Relaxed structures: Fe2Pt3Ni3

One point defect at a time was put into Fe2Pt3Ni3: Ni-on-Fe antisite; Pt-on-Fe antisite; Pt-on-Ni antisite (site 3 of 3). The perfect cell has 32 atoms. Its lattice was held, and the atoms relaxed.

A neutral Ni-on-Fe antisite in Fe2Pt3Ni3 (Pmmm), 32-atom cell, spin-polarized, relaxed in r2SCAN:
{"group": "Fmm2", "cell": {"a": 7.534, "b": 14.566, "c": 15.042}, "sites": [["Fe", "4a", 0, 0, 0.3809], ["Fe", "4a", 0, 0, 0.62], ["Fe", "4a", 0, 0, 0.88], ["Fe", "8c", 0, 0.2488, 0.6201], ["Fe", "8c", 0, 0.2497, 0.3796], ["Ni", "4a", 0, 0, 0.1199], ["Ni", "8b", 0.25, 0.25, 0], ["Ni", "8b", 0.25, 0.25, 0.2501], ["Ni", "8c", 0, 0.1252, 0.4997], ["Ni", "8c", 0, 0.1254, 0.0001], ["Ni", "8d", 0.2493, 0, 0.4999], ["Ni", "8d", 0.2497, 0, 0.2505], ["Pt", "8c", 0, 0.1248, 0.7501], ["Pt", "8c", 0, 0.1249, 0.2497], ["Pt", "16e", 0.2494, 0.1248, 0.1201], ["Pt", "16e", 0.2498, 0.1252, 0.8798]]}

A neutral Ni-on-Fe antisite in Fe2Pt3Ni3 (Pmmm), 32-atom cell, spin-polarized, relaxed in PBEsol:
{"group": "Fmm2", "cell": {"a": 7.466, "b": 14.544, "c": 14.841}, "sites": [["Fe", "4a", 0, 0, 0.1196], ["Fe", "4a", 0, 0, 0.3802], ["Fe", "4a", 0, 0, 0.619], ["Fe", "8c", 0, 0.2485, 0.3802], ["Fe", "8c", 0, 0.2496, 0.6203], ["Ni", "4a", 0, 0, 0.8801], ["Ni", "8b", 0.25, 0.25, 0.25], ["Ni", "8b", 0.25, 0.25, 0.5], ["Ni", "8c", 0, 0.1251, 0.5002], ["Ni", "8c", 0, 0.1262, 0.0002], ["Ni", "8d", 0.2484, 0, 0.5001], ["Ni", "8d", 0.2497, 0, 0.2495], ["Pt", "8c", 0, 0.1249, 0.2501], ["Pt", "8c", 0, 0.1251, 0.75], ["Pt", "16e", 0.2494, 0.1248, 0.88], ["Pt", "16e", 0.2496, 0.1251, 0.12]]}

A neutral Pt-on-Fe antisite in Fe2Pt3Ni3 (Pmmm), 32-atom cell, spin-polarized, relaxed in r2SCAN:
{"group": "Fmm2", "cell": {"a": 7.534, "b": 14.566, "c": 15.042}, "sites": [["Fe", "4a", 0, 0, 0.3809], ["Fe", "4a", 0, 0, 0.621], ["Fe", "4a", 0, 0, 0.8809], ["Fe", "8c", 0, 0.2495, 0.3792], ["Fe", "8c", 0, 0.2496, 0.6205], ["Ni", "8b", 0.25, 0.25, 0.2515], ["Ni", "8b", 0.25, 0.25, 0.4986], ["Ni", "8c", 0, 0.1258, 0.4991], ["Ni", "8c", 0, 0.1303, 0.9987], ["Ni", "8d", 0.2403, 0, 0.5], ["Ni", "8d", 0.2496, 0, 0.2506], ["Pt", "4a", 0, 0, 0.1161], ["Pt", "8c", 0, 0.1245, 0.751], ["Pt", "8c", 0, 0.1274, 0.251], ["Pt", "16e", 0.2453, 0.1282, 0.6202], ["Pt", "16e", 0.2495, 0.1246, 0.88]]}

A neutral Pt-on-Fe antisite in Fe2Pt3Ni3 (Pmmm), 32-atom cell, spin-polarized, relaxed in PBEsol:
{"group": "Fmm2", "cell": {"a": 7.466, "b": 14.544, "c": 14.841}, "sites": [["Fe", "4a", 0, 0, 0.1188], ["Fe", "4a", 0, 0, 0.3794], ["Fe", "4a", 0, 0, 0.6194], ["Fe", "8c", 0, 0.2495, 0.6204], ["Fe", "8c", 0, 0.2495, 0.38], ["Ni", "8b", 0.25, 0.25, 0.0014], ["Ni", "8b", 0.25, 0.25, 0.2484], ["Ni", "8c", 0, 0.1259, 0.5009], ["Ni", "8c", 0, 0.1302, 0.0014], ["Ni", "8d", 0.24, 0, 0.5002], ["Ni", "8d", 0.2493, 0, 0.2493], ["Pt", "4a", 0, 0, 0.8834], ["Pt", "8c", 0, 0.1246, 0.2491], ["Pt", "8c", 0, 0.1274, 0.7489], ["Pt", "16e", 0.2453, 0.1282, 0.3799], ["Pt", "16e", 0.2494, 0.1246, 0.1198]]}

A neutral Pt-on-Ni antisite (site 3 of 3) in Fe2Pt3Ni3 (Pmmm), 32-atom cell, spin-polarized, relaxed in r2SCAN:
{"group": "Fmmm", "cell": {"a": 7.534, "b": 14.566, "c": 15.042}, "sites": [["Fe", "16j", 0.25, 0.25, 0.1312], ["Fe", "16n", 0.2487, 0, 0.1309], ["Ni", "4a", 0, 0, 0], ["Ni", "8c", 0, 0.25, 0.25], ["Ni", "8h", 0, 0.2497, 0.5], ["Ni", "8i", 0, 0, 0.2504], ["Ni", "16k", 0.25, 0.1248, 0.25], ["Pt", "4b", 0, 0, 0.5], ["Pt", "16m", 0, 0.1246, 0.1304], ["Pt", "16m", 0, 0.1274, 0.3687], ["Pt", "16o", 0.2459, 0.129, 0]]}

A neutral Pt-on-Ni antisite (site 3 of 3) in Fe2Pt3Ni3 (Pmmm), 32-atom cell, spin-polarized, relaxed in PBEsol:
{"group": "Fmmm", "cell": {"a": 7.466, "b": 14.544, "c": 14.841}, "sites": [["Fe", "16j", 0.25, 0.25, 0.1314], ["Fe", "16n", 0.2481, 0, 0.3686], ["Ni", "4b", 0, 0, 0.5], ["Ni", "8c", 0, 0.25, 0.25], ["Ni", "8h", 0, 0.2496, 0], ["Ni", "8i", 0, 0, 0.2497], ["Ni", "16k", 0.25, 0.1247, 0.25], ["Pt", "4a", 0, 0, 0], ["Pt", "16m", 0, 0.1249, 0.3694], ["Pt", "16m", 0, 0.1273, 0.1315], ["Pt", "16o", 0.2461, 0.1287, 0.5]]}
